Relaxed structures: Hf2Si

Films of Hf2Si with (100) faces were cut to different thicknesses. Each has the bulk's composition, and bare surfaces. The in-plane lattice was held at the bulk's, and all atoms relaxed.

The (100) surface of Hf2Si (I4/mcm), 6.5 Å film, relaxed in r2SCAN:
12
Lattice="6.5594 0 0 0 5.1685 0 0 0 18.2964" pbc="T T F"
Hf 1.11 0 6.639
Hf 5.449 2.584 6.639
Si 3.28 1.292 7.503
Si 3.28 3.876 7.503
Hf 5.533 0 8.547
Hf 1.026 2.584 8.547
Hf 2.254 0 9.749
Hf 4.306 2.584 9.749
Si 0 1.292 10.793
Si 0 3.876 10.793
Hf 4.39 0 11.658
Hf 2.17 2.584 11.658

The (100) surface of Hf2Si (I4/mcm), 6.5 Å film, relaxed in PBEsol:
12
Lattice="6.5111 0 0 0 5.1429 0 0 0 18.2964" pbc="T T F"
Hf 1.086 0 6.664
Hf 5.425 2.571 6.664
Si 3.256 1.286 7.517
Si 3.256 3.857 7.517
Hf 5.487 0 8.551
Hf 1.024 2.571 8.551
Hf 2.231 0 9.745
Hf 4.28 2.571 9.745
Si 0 1.286 10.78
Si 0 3.857 10.78
Hf 4.342 0 11.633
Hf 2.169 2.571 11.633

The (100) surface of Hf2Si (I4/mcm), 9.8 Å film, relaxed in r2SCAN:
18
Lattice="6.5594 0 0 0 5.1685 0 0 0 21.5521" pbc="T T F"
Hf 1.12 0 6.618
Hf 5.439 2.584 6.618
Si 3.28 1.292 7.501
Si 3.28 3.876 7.501
Hf 5.541 0 8.528
Hf 1.018 2.584 8.528
Hf 2.247 0 9.733
Hf 4.313 2.584 9.733
Si 0 1.292 10.776
Si 0 3.876 10.776
Hf 4.313 0 11.819
Hf 2.247 2.584 11.819
Hf 1.018 0 13.024
Hf 5.541 2.584 13.024
Si 3.28 1.292 14.051
Si 3.28 3.876 14.051
Hf 5.439 0 14.934
Hf 1.12 2.584 14.934

The (100) surface of Hf2Si (I4/mcm), 9.8 Å film, relaxed in PBEsol:
18
Lattice="6.5111 0 0 0 5.1429 0 0 0 21.5521" pbc="T T F"
Hf 1.09 0 6.656
Hf 5.421 2.571 6.656
Si 3.256 1.286 7.52
Si 3.256 3.857 7.52
Hf 5.489 0 8.546
Hf 1.022 2.571 8.546
Hf 2.232 0 9.742
Hf 4.279 2.571 9.742
Si 0 1.286 10.776
Si 0 3.857 10.776
Hf 4.279 0 11.81
Hf 2.232 2.571 11.81
Hf 1.022 0 13.006
Hf 5.489 2.571 13.006
Si 3.256 1.286 14.032
Si 3.256 3.857 14.032
Hf 5.421 0 14.896
Hf 1.09 2.571 14.896

The (100) surface of Hf2Si (I4/mcm), 13.0 Å film, relaxed in r2SCAN:
24
Lattice="6.5594 0 0 0 5.1685 0 0 0 24.8077" pbc="T T F"
Hf 1.12 0 6.598
Hf 5.439 2.584 6.598
Si 3.28 1.292 7.501
Si 3.28 3.876 7.501
Hf 5.546 0 8.511
Hf 1.013 2.584 8.511
Hf 2.248 0 9.726
Hf 4.311 2.584 9.726
Si 0 1.292 10.766
Si 0 3.876 10.766
Hf 4.309 0 11.804
Hf 2.251 2.584 11.804
Hf 1.029 0 13.004
Hf 5.53 2.584 13.004
Si 3.28 1.292 14.041
Si 3.28 3.876 14.041
Hf 5.528 0 15.081
Hf 1.032 2.584 15.081
Hf 2.266 0 16.296
Hf 4.293 2.584 16.296
Si 0 1.292 17.307
Si 0 3.876 17.307
Hf 4.4 0 18.21
Hf 2.159 2.584 18.21

The (100) surface of Hf2Si (I4/mcm), 13.0 Å film, relaxed in PBEsol:
24
Lattice="6.5111 0 0 0 5.1429 0 0 0 24.8077" pbc="T T F"
Hf 1.093 0 6.647
Hf 5.418 2.571 6.647
Si 3.256 1.286 7.533
Si 3.256 3.857 7.533
Hf 5.497 0 8.541
Hf 1.014 2.571 8.541
Hf 2.235 0 9.747
Hf 4.276 2.571 9.747
Si 0 1.286 10.777
Si 0 3.857 10.777
Hf 4.279 0 11.81
Hf 2.232 2.571 11.81
Hf 1.024 0 12.997
Hf 5.487 2.571 12.997
Si 3.256 1.286 14.031
Si 3.256 3.857 14.031
Hf 5.491 0 15.061
Hf 1.021 2.571 15.061
Hf 2.242 0 16.267
Hf 4.269 2.571 16.267
Si 0 1.286 17.275
Si 0 3.857 17.275
Hf 4.348 0 18.161
Hf 2.163 2.571 18.161
